Relaxed structures: TiCoSi

The amount of Mg in TiCoSi was varied, by putting it in place of one Ti atom in cells of 27 and 18 atoms. In each cell the atoms and the lattice relaxed.

TiCoSi (P-62m), relaxed in AM05 (Quantum ESPRESSO):
{"group": "P-62m", "cell": {"a": 5.946, "c": 3.679}, "sites": [["Co", "3g", 0, 0.7583, 0.5], ["Si", "1a", 0, 0, 0], ["Si", "2d", "1/3", "2/3", 0.5], ["Ti", "3f", 0, 0.4345, 0]]}

Mg substituting for Ti in TiCoSi (P-62m), 11.1% Mg, relaxed in r2SCAN (VASP):
27
Lattice="-2.9941 -5.1815 3.7107 5.9875 0 3.7101 -2.9941 5.1815 3.7107" pbc="T T T"
Co 0.72 -1.265 1.85
Co 0.72 1.265 1.85
Co -1.435 0 1.888
Ti -1.309 -2.26 3.714
Si -0.007 0 3.718
Mg 2.606 0 3.713
Si 5.983 0 3.712
Ti -1.309 2.26 3.714
Si 0.008 -3.463 5.546
Si 0.008 3.463 5.546
Si -2.997 -1.73 5.561
Si 3 -1.732 5.578
Co 0.715 -1.261 5.58
Co -1.451 0 5.586
Co 0.715 1.261 5.58
Si -2.997 1.73 5.561
Si 3 1.732 5.578
Ti 1.68 -2.919 7.418
Ti -1.312 -2.269 7.408
Ti -3.386 0 7.4
Si 0.011 0 7.428
Ti 2.615 0 7.427
Ti -1.312 2.269 7.408
Ti 1.68 2.919 7.418
Co -1.431 0 9.237
Co 0.731 -1.249 9.283
Co 0.731 1.249 9.283

Mg substituting for Ti in TiCoSi (P-62m), 11.1% Mg, relaxed in PBEsol (VASP):
27
Lattice="-2.9854 -5.1664 3.6898 5.9699 0 3.689 -2.9854 5.1664 3.6898" pbc="T T T"
Co 0.719 -1.261 1.842
Co 0.719 1.261 1.842
Co -1.435 0 1.868
Ti -1.306 -2.257 3.695
Si -0.03 0 3.696
Mg 2.583 0 3.69
Si 5.967 0 3.689
Ti -1.306 2.257 3.695
Si 0.013 -3.45 5.511
Si -2.988 -1.723 5.533
Co 0.713 -1.258 5.541
Co 0.713 1.258 5.541
Si -2.988 1.723 5.533
Si 0.013 3.45 5.511
Si 2.988 -1.731 5.551
Co -1.447 0 5.563
Si 2.988 1.731 5.551
Ti 1.679 -2.915 7.384
Ti -1.302 -2.252 7.361
Ti -3.383 0 7.363
Si 0.023 0 7.384
Ti 2.611 0 7.385
Ti -1.302 2.252 7.361
Ti 1.679 2.915 7.384
Co 0.729 -1.246 9.23
Co -1.424 0 9.182
Co 0.729 1.246 9.23

Mg substituting for Ti in TiCoSi (P-62m), 16.7% Mg, relaxed in r2SCAN (VASP):
{"group": "Amm2", "cell": {"a": 7.434, "b": 10.371, "c": 5.994}, "sites": [["Co", "4c", 0.2452, 0, 0.7611], ["Co", "8f", 0.2472, 0.1215, 0.1204], ["Mg", "2b", 0.5, 0, 0.4355], ["Si", "2a", 0, 0, 0.0001], ["Si", "2b", 0.5, 0, 0.9992], ["Si", "8f", 0.2483, 0.1666, 0.5012], ["Ti", "2a", 0, 0, 0.4352], ["Ti", "4d", 0, 0.2183, 0.7818], ["Ti", "4e", 0.5, 0.22, 0.7789]]}

Mg substituting for Ti in TiCoSi (P-62m), 16.7% Mg, relaxed in PBEsol (VASP):
{"group": "Amm2", "cell": {"a": 7.388, "b": 10.344, "c": 5.978}, "sites": [["Co", "4c", 0.2449, 0, 0.7609], ["Co", "8f", 0.2476, 0.1216, 0.1205], ["Mg", "2b", 0.5, 0, 0.4344], ["Si", "2a", 0, 0, 0.0007], ["Si", "2b", 0.5, 0, 0.9973], ["Si", "8f", 0.2475, 0.1668, 0.5013], ["Ti", "2a", 0, 0, 0.4339], ["Ti", "4d", 0, 0.2174, 0.7828], ["Ti", "4e", 0.5, 0.2198, 0.7794]]}

Mg substituting for Ti in TiCoSi (P-62m), 16.7% Mg, relaxed in AM05 (Quantum ESPRESSO):
{"group": "Amm2", "cell": {"a": 7.385, "b": 10.324, "c": 5.969}, "sites": [["Co", "4c", 0.245, 0, 0.7613], ["Co", "8f", 0.2474, 0.1214, 0.1202], ["Mg", "2b", 0.5, 0, 0.4347], ["Si", "2a", 0, 0, 0.0006], ["Si", "2b", 0.5, 0, 0.9981], ["Si", "8f", 0.2476, 0.1667, 0.5012], ["Ti", "2a", 0, 0, 0.4337], ["Ti", "4d", 0, 0.2174, 0.7827], ["Ti", "4e", 0.5, 0.2196, 0.7796]]}
